Monoclinic Be2Si2P3Bi from first principles

Be2Si2P3Bi was derived from Be2Si2P3As (C2) by replacing As by Bi.

How was it computed?
We optimised the atoms and lattice with plane-wave HSE06 in our DFT code, keeping the symmetry. For comparison we relaxed it with r2SCAN (our DFT code) and the machine-learned potential PET-OMat-S.

Computing times, on virtual CPUs of a shared AMD EPYC server
Method | k-points | One run
HSE06 (our DFT code) | 5×5×5 | 2 min on 2 CPUs
HSE06 (VASP) | 3×3×3 | not given
r2SCAN (our DFT code) | 5×5×5 | 86 s on 1 CPU
TASK (GPAW) | 5×5×5 | not given
HSEsol (VASP) | 3×3×3 | not given
PET-OMat-S | n/a | under 1 s on 1 CPU
One run is the wall time to compute the 8-atom cell from scratch, at fixed geometry with those k-points, plus any analysis of its bands, orbitals and charges, which differs between methods. Semilocal runs correct the energies, forces and stresses of HSE06 (VASP) for a coarse k-mesh, and a single run's time leaves them out.

Spin-orbit coupling is left out of the properties listed below, though the crystal holds Bi. The formation energy's elemental references include orthorhombic P.

Where are the atoms?
The crystal is monoclinic (C2). Its primitive cell in extended XYZ format, in Å:
8
Lattice="5.8988 -2.6532 -0.0026 5.8988 2.6532 -0.0026 -2.3604 0 4.7757" pbc="T T T"
Be -0.405 0.091 4.088
Be 9.842 0.091 0.682
Si 6.504 -0.169 1.911
Si 2.933 -0.169 2.859
P 4.719 -1.473 2.385
P 2.383 1.264 1.147
P 7.054 1.264 3.623
Bi 5.899 1.451 -0.003

What does the calculation predict?
Property | Method and value
Band gap (eV) | HSE06 gives 0.98, r2SCAN gives 0.65
Formation energy (eV/atom) | HSE06 gives −0.197, r2SCAN gives −0.190, PET-OMat-S gives −0.137
Volume per atom (Å³) | HSE06 gives 18.68, r2SCAN gives 18.85, PET-OMat-S gives 19.08
Bulk modulus (GPa) | PET-OMat-S gives 76
Harmonic-mean electron mass (m_e) | r2SCAN gives 0.238

In HSE06 the gap is indirect; the valence edge is mainly P p and Bi p. PBEsol in our DFT code disagrees on the band gap, giving 0.26 eV. N12 typically makes a semiconductor's gap 0.9 eV too narrow. N12 in the program VASP disagrees on the band gap, giving 0.32 eV.

What is known of its stability?
At 0 K, PBEsol in our DFT code finds no imaginary vibration at the zone centre.